LaYSi2O7 (C2/c)

LaYSi2O7 was derived from Y2Si2O7 (C2/m) by replacing 50% of the Y by La in an ordered pattern, then rearranging the La and Y atoms into a pattern of space group C2.

Method
We optimised the atoms and lattice with plane-wave HSE06 in VASP, keeping the symmetry. We then ran SCAN (VASP) on the result. For comparison we relaxed it with r2SCAN (VASP) and the machine-learned potential SevenNet-l3i5.

Computing times, on virtual CPUs of a shared Intel Xeon server
Method | k-points | One run
HSE06 (VASP) | 2×2×2 | 11 min on 16 CPUs
r2SCAN (VASP) | 3×3×3 | 6 min on 2 CPUs
SCAN (VASP) | 3×3×3 | 7.4 min on 2 CPUs
MGGAC (VASP) | 3×3×3 | 16 min on 1 CPU
HSE06+BSE (VASP) | 3×3×3 | 15 min on 16 CPUs
SevenNet-l3i5 | n/a | 1.5 s on 1 CPU
One run is the wall time to compute the 22-atom cell from scratch, at fixed geometry with those k-points, plus any analysis of its bands, orbitals and charges, which differs between methods. Semilocal runs correct the energies, forces and stresses of HSE06 (VASP) for a coarse k-mesh, and a single run's time leaves them out. The time of a method with +BSE in its name includes its semilocal bands and screening, but not the run whose gap it borrows.

The HSE06 k-mesh is coarse, which can put its gap about 0.05 eV off.

Structure
The crystal is monoclinic, C2/c (No. 15), with a = 10.581 Å, b = 9.315 Å, c = 7.055 Å, β = 118.8°. Its sites are O 4c (1/4, 1/4, 0), 8f (0.1444, 0.260, 0.268), 8f (0.1160, 0.599, 0.132), 8f (0.1079, 0.113, 0.627); Si 8f (0.2938, 0.247, 0.257); La 4e (0, 0.056, 1/4); Y 4e (0, 0.442, 1/4). La has 6 O at 2.34 to 2.40 Å; Y has 6 O at 2.24 to 2.40 Å; Si has 4 O at 1.62 to 1.64 Å.

Properties
Property | Method and value
Band gap (eV) | HSE06 gives 6.39, r2SCAN gives 5.19, SCAN gives 5.16
Formation energy (eV/atom) | HSE06 gives −3.388, r2SCAN gives −3.500, SevenNet-l3i5 gives −3.192
Volume per atom (Å³) | HSE06 gives 13.84, r2SCAN gives 13.87, SevenNet-l3i5 gives 14.22
Bulk modulus (GPa) | SevenNet-l3i5 gives 127
Harmonic-mean electron mass (m_e) | r2SCAN gives 0.586

In HSE06 the gap is direct in this ordered cell; the valence edge is mainly O p. Excitons were added by the Bethe-Salpeter equation (HSE06+BSE, in VASP), on PBEsol bands moved rigidly to the gap of HSE06. The equation's k-mesh and limited bands can put its refractive index 5% off, or 10% near the absorption edge. HSE06's gap is often 1 to 3 eV too narrow in a wide-gap crystal, and about 1 eV in a thin film, which puts the excitons too low by as much, and an index up to 15% too high. In HSE06+BSE, the mean refractive index at 589 nm is 1.82.

Stability
At 0 K, SevenNet-l3i5 finds no imaginary vibration at the zone centre. In HSE06 another ordering, of space group C2, lies 21 meV/atom lower.